Relaxed structures: Al2GeSiO7

Films of Al2GeSiO7 with (010) faces were cut to different thicknesses. Each has the bulk's composition, and bare surfaces. Indices refer to the conventional cell of the ordered crystal (Cm). The in-plane lattice was held at the bulk's, and all atoms relaxed.

The (010) surface of Al2GeSiO7 (Cm), 3.9 Å film, relaxed in PBEsol (Quantum ESPRESSO):
11
Lattice="4.9266 -0.0082 0 -2.1142 5.9928 0 0 0 16.0101" pbc="T T F"
O 3.649 1.332 6.544
O -0.767 4.629 6.672
Al -2.102 5.97 6.783
O 1.104 0.701 8.005
Ge 2.623 1.708 8.005
O 1.259 3.007 8.005
Si 0.227 4.336 8.005
O 1.654 5.302 8.005
Al -2.102 5.97 9.227
O -0.767 4.629 9.338
O 3.649 1.332 9.466

The (010) surface of Al2GeSiO7 (Cm), 7.9 Å film, relaxed in PBEsol (Quantum ESPRESSO):
22
Lattice="4.9266 -0.0082 0 -2.1142 5.9928 0 0 0 19.9463" pbc="T T F"
O 3.657 1.185 6.523
O -0.631 4.88 6.57
Al -2.064 5.939 6.971
O 1.452 3.035 7.129
Ge 2.464 1.674 7.739
Si 0.42 4.244 7.691
O 1.684 5.275 8.169
O 0.968 0.757 8.275
O -0.451 3.969 9.003
O 3.339 1.675 9.345
Al 4.632 0.282 9.613
Al 3.575 3.279 10.333
O 2.282 4.672 10.601
O 0.606 0.973 10.943
O -0.089 3.754 11.672
O 2.741 2.279 11.778
Ge 1.407 4.671 12.207
Si 1.477 1.247 12.255
O 2.509 0.039 12.817
Al -1.007 2.942 12.975
O 0.426 1.883 13.377
O 2.6 4.181 13.423

The (010) surface of Al2GeSiO7 (Cm), 11.8 Å film, relaxed in PBEsol (Quantum ESPRESSO):
33
Lattice="4.9266 -0.0082 0 -2.1142 5.9928 0 0 0 23.8824" pbc="T T F"
O 3.636 1.154 6.498
O -0.693 4.727 6.652
Al 2.836 5.866 6.935
O 1.474 3.04 7.115
Ge 2.447 1.663 7.718
Si 0.43 4.192 7.749
O 0.959 0.719 8.187
O 1.653 5.292 8.151
O -0.238 3.902 9.171
O 3.278 1.694 9.35
Al 4.598 0.316 9.545
Al 3.696 3.207 10.434
O 2.456 4.682 10.506
O 0.575 1.311 10.666
O 2.756 0.155 11.941
Si 1.545 1.252 11.941
O 2.515 2.643 11.941
O -0.169 3.622 11.941
Ge 1.381 4.525 11.941
O 0.575 1.311 13.216
Al 3.696 3.207 13.449
O 2.456 4.682 13.376
Al 4.598 0.316 14.338
O 3.278 1.694 14.532
O -0.238 3.902 14.712
O 0.959 0.719 15.696
O 1.653 5.292 15.732
Si 0.43 4.192 16.134
Ge 2.447 1.663 16.164
O 1.474 3.04 16.768
Al 2.836 5.866 16.948
O -0.693 4.727 17.231
O 3.636 1.154 17.384
